Computed properties of Mo5Cr4 (I4/mmm)

The starting structure is a calculated one from the Alexandria database (agm003266983).

Our DFT code relaxed the cell in r2SCAN, with our DFT code's soft PAW datasets, plane waves to 500 eV, Gaussian smearing of 0.1 eV. That geometry also served for r2SCAN-L (VASP). A copy was also relaxed with PBEsol (our DFT code) and the machine-learned potential SevenNet-l3i5.

Computing times, on virtual CPUs of a shared AMD EPYC server
Method | k-points | One run
r2SCAN (our DFT code) | 11×11×11 | 91 s on 1 CPU
r2SCAN (VASP) | 11×11×11 | not given
PBEsol (our DFT code) | 11×11×11 | 61 s on 1 CPU
r2SCAN-L (VASP) | 11×11×11 | not given
r2SCAN+rVV10 (our DFT code) | 11×11×11 | 72 s on 1 CPU
HSE06 (our DFT code) | 10×10×10 | 43 s on 16 CPUs
SevenNet-l3i5 | n/a | under 1 s on 1 CPU
One run is the wall time to compute the 9-atom cell from scratch, at fixed geometry with those k-points, plus any analysis of its bands, orbitals and charges, which differs between methods.

The properties listed below are for a state with no moment on Cr. r2SCAN-L is an orbital-free form of r2SCAN, which takes the density's Laplacian in place of the kinetic energy density. The density of states is a broadened average over interpolated bands, and can be 20% or more from the value at the Fermi level itself. The k-mesh alone can make changes of about 3% in the density of states, so its trend here is hardly resolved.

Formation energy (eV/atom): r2SCAN gives 0.221, PBEsol gives 0.104, SevenNet-l3i5 gives 0.026
Bulk modulus (GPa): PBEsol gives 273, SevenNet-l3i5 gives 235
Density of states within 0.4 eV of E_F (states/eV per atom): r2SCAN gives 0.69, PBEsol gives 0.80, r2SCAN-L gives 0.79
Shear modulus (GPa): PBEsol gives 125, SevenNet-l3i5 gives 60

The hybrid HSE06 in our DFT code disagrees on the formation energy, giving 0.569 eV/atom.

At 0 K, PBEsol finds no imaginary vibration at the zone centre. In r2SCAN it is unstable against its elements.

The crystal is tetragonal, I4/mmm (No. 139), with a = 9.068 Å, c = 3.038 Å. Its sites are Cr 8i (0, 0.344, 0); Mo 2a (0, 0, 0), 8h (0.331, 0.331, 0).